Crystal record: CuBiPCl (Pmn21)

CuBiPCl was built from AgBiPCl (Pmn21; itself made from GeSe by substitution) by replacing Ag by Cu.

We optimised the atoms and lattice with plane-wave PBEsol in our DFT code, keeping the symmetry. We then ran the hybrid HSE06 (VASP) and r2SCAN (GPAW) on the result.

Computing times, on virtual CPUs of a shared Intel Xeon (Granite Rapids) server
Method | k-points | One run
PBEsol (our DFT code) | 6×3×6 | 92 s on 1 CPU
r2SCAN (GPAW) | 6×3×6 | not given
HSE06 (VASP) | 4×2×3 | not given
One run is the wall time to compute the 8-atom cell from scratch, at fixed geometry with those k-points, plus any analysis of its bands, orbitals and charges, which differs between methods.

The HSE06 k-mesh misses a band edge, which was reached by a step of 0.37 eV along the PBEsol bands. Spin-orbit coupling is left out of the properties listed below, though the crystal holds Bi. The formation energy's elemental references include orthorhombic P.

The crystal is orthorhombic (Pmn21). Its primitive cell in JSON:
{"lattice_angstrom": [[3.9612, 0.0, 0.0], [0.0, 0.0, -9.6881], [0.0, 4.6002, 0.0]], "species": ["P", "P", "Cl", "Cl", "Cu", "Cu", "Bi", "Bi"], "fractional": [[0.0, 0.8498, 0.2952], [0.5, 0.1502, 0.7952], [0.5, 0.5726, 0.8845], [0.0, 0.4274, 0.3845], [0.0, 0.6381, 0.1299], [0.5, 0.3619, 0.6299], [0.5, 0.8718, 0.6905], [0.0, 0.1282, 0.1905]]}

Property | Method and value
Band gap (eV) | PBEsol gives 0.46, HSE06 gives 0.95, r2SCAN gives 0.61
Formation energy (eV/atom) | PBEsol gives −0.226
Volume per atom (Å³) | PBEsol gives 22.07
Bulk modulus (GPa) | PBEsol gives 46

In PBEsol the gap is indirect. Local-orbital PW91 in the program SIESTA disagrees on the volume per atom, giving 24.28 Å³. The machine-learned potential PET-MAD-S 1.6 has no result, as it relaxes the crystal to another structure.

At 0 K, PBEsol finds no imaginary vibration at the zone centre.